Relaxed structures: YIr2

In YIr2, one Y atom in 8 was replaced by Sc, Zr or Hf. All runs used one cell of 24 atoms, in which the atoms and the lattice relaxed.

Sc substituting for Y in YIr2 (Fd-3m), 1 in 8, relaxed in r2SCAN (VASP):
{"group": "P-43m", "cell": {"a": 7.528}, "sites": [["Ir", "4e", 0.3749, 0.3749, 0.6251], ["Ir", "12i", 0.1236, 0.1236, 0.6281], ["Sc", "1a", 0, 0, 0], ["Y", "3c", 0, 0.5, 0.5], ["Y", "4e", 0.2477, 0.2477, 0.2477]]}

Sc substituting for Y in YIr2 (Fd-3m), 1 in 8, relaxed in PBEsol (VASP):
{"group": "P-43m", "cell": {"a": 7.476}, "sites": [["Ir", "4e", 0.3749, 0.3749, 0.6251], ["Ir", "12i", 0.1236, 0.1236, 0.6279], ["Sc", "1a", 0, 0, 0], ["Y", "3c", 0, 0.5, 0.5], ["Y", "4e", 0.2478, 0.2478, 0.2478]]}

Zr substituting for Y in YIr2 (Fd-3m), 1 in 8, relaxed in r2SCAN (VASP):
{"group": "P-43m", "cell": {"a": 7.529}, "sites": [["Ir", "4e", 0.3747, 0.3747, 0.6253], ["Ir", "12i", 0.1227, 0.1227, 0.6295], ["Y", "3c", 0, 0.5, 0.5], ["Y", "4e", 0.2499, 0.2499, 0.2499], ["Zr", "1a", 0, 0, 0]]}

Zr substituting for Y in YIr2 (Fd-3m), 1 in 8, relaxed in PBEsol (VASP):
{"group": "P-43m", "cell": {"a": 7.477}, "sites": [["Ir", "4e", 0.3747, 0.3747, 0.6253], ["Ir", "12i", 0.1228, 0.1228, 0.6292], ["Y", "3c", 0, 0.5, 0.5], ["Y", "4e", 0.2499, 0.2499, 0.2499], ["Zr", "1a", 0, 0, 0]]}

Hf substituting for Y in YIr2 (Fd-3m), 1 in 8, relaxed in r2SCAN (VASP):
{"group": "P-43m", "cell": {"a": 7.525}, "sites": [["Hf", "1a", 0, 0, 0], ["Ir", "4e", 0.3746, 0.3746, 0.6254], ["Ir", "12i", 0.1222, 0.1222, 0.6304], ["Y", "3c", 0, 0.5, 0.5], ["Y", "4e", 0.2499, 0.2499, 0.2499]]}

Hf substituting for Y in YIr2 (Fd-3m), 1 in 8, relaxed in PBEsol (VASP):
{"group": "P-43m", "cell": {"a": 7.473}, "sites": [["Hf", "1a", 0, 0, 0], ["Ir", "4e", 0.3746, 0.3746, 0.6254], ["Ir", "12i", 0.1224, 0.1224, 0.63], ["Y", "3c", 0, 0.5, 0.5], ["Y", "4e", 0.25, 0.25, 0.25]]}
